Tetragonal YSi2TaS8 from first principles

YSi2TaS8 was derived from YGe2TaO8 (I-4m2) by replacing Ge by Si, then replacing O by S.

The geometry is from r2SCAN (our DFT code, 500 eV cutoff) under symmetry constraints. Single-point runs followed with the hybrid HSE06 (VASP). Values from PBEsol (our DFT code) follow a separate relaxation.

Computing times, on virtual CPUs of a shared AMD EPYC server
Method | k-points | One run
r2SCAN (our DFT code) | 4×4×4 | 43 s on 1 CPU
PBEsol (our DFT code) | 4×4×4 | 32 s on 1 CPU
HSE06 (VASP) | 3×3×3 | not given
One run is the wall time to compute the 12-atom cell from scratch, at fixed geometry with those k-points, plus any analysis of its bands, orbitals and charges, which differs between methods. Semilocal runs correct the energies, forces and stresses of HSE06 (VASP) for a coarse k-mesh, and a single run's time leaves them out.

A machine-learned potential finds that this structure, once disturbed, distorts and gains at least 12 meV per atom. The formation energy's elemental references include the S8 molecule. The HSE06 k-mesh is coarse, which can put its gap about 0.05 eV off.

The crystal is tetragonal (I-4m2). Its primitive cell in extended XYZ format, in Å:
12
Lattice="-4.1802 4.1802 3.6751 4.1802 -4.1802 3.6751 4.1802 4.1802 -3.6751" pbc="T T T"
S 0 1.588 2.254
S 1.588 0 5.097
S 4.18 2.592 -1.422
S 2.592 4.18 1.422
S 4.18 -1.458 3.361
S 2.722 0 0.314
S 4.18 1.458 3.361
S 5.638 0 0.314
Si 0 0 3.675
Si 4.18 0 1.838
Y 0 0 0
Ta 0 4.18 1.838

At 0 K, r2SCAN finds it unstable, with imaginary vibration at the zone centre (down to 66i cm⁻¹).

Band gap (eV): r2SCAN gives 1.14, HSE06 gives 1.75, PBEsol gives 0.91
Formation energy (eV/atom): r2SCAN gives −1.047, PBEsol gives −0.935
Volume per atom (Å³): r2SCAN gives 21.41, PBEsol gives 20.94
Mean static permittivity: r2SCAN gives 19.1
Bulk modulus (GPa): PBEsol gives 86
Harmonic-mean electron mass (m_e): r2SCAN gives 1.120, HSE06 gives 1.090

In r2SCAN the gap is indirect; the valence edge is mainly S p; the conduction edge is mainly Ta d.